Relaxed structures: InAs

Biaxial strain was applied to InAs in the (001) plane. Positive strain is tensile. The atoms and the rest of the lattice relaxed, so that the only stress is the imposed one.

InAs (F-43m), -2% biaxial strain in the (001) plane, relaxed in PBE (GPAW):
{"group": "I-4m2", "cell": {"a": 4.278, "c": 6.303}, "sites": [["As", "2d", 0, 0.5, 0.75], ["In", "2a", 0, 0, 0]]}

InAs (F-43m), -1% biaxial strain in the (001) plane, relaxed in PBE (GPAW):
{"group": "I-4m2", "cell": {"a": 4.322, "c": 6.239}, "sites": [["As", "2d", 0, 0.5, 0.75], ["In", "2a", 0, 0, 0]]}

InAs (F-43m), +1% biaxial strain in the (001) plane, relaxed in PBE (GPAW):
{"group": "I-4m2", "cell": {"a": 4.409, "c": 6.105}, "sites": [["As", "2c", 0, 0.5, 0.25], ["In", "2a", 0, 0, 0]]}

InAs (F-43m), +2% biaxial strain in the (001) plane, relaxed in PBE (GPAW):
{"group": "I-4m2", "cell": {"a": 4.453, "c": 6.039}, "sites": [["As", "2d", 0, 0.5, 0.75], ["In", "2a", 0, 0, 0]]}

InAs (F-43m), +2% biaxial strain in the (001) plane, other dimensions held, relaxed in PBE (GPAW):
{"group": "I-4m2", "cell": {"a": 4.453, "c": 6.173}, "sites": [["As", "2d", 0, 0.5, 0.75], ["In", "2a", 0, 0, 0]]}
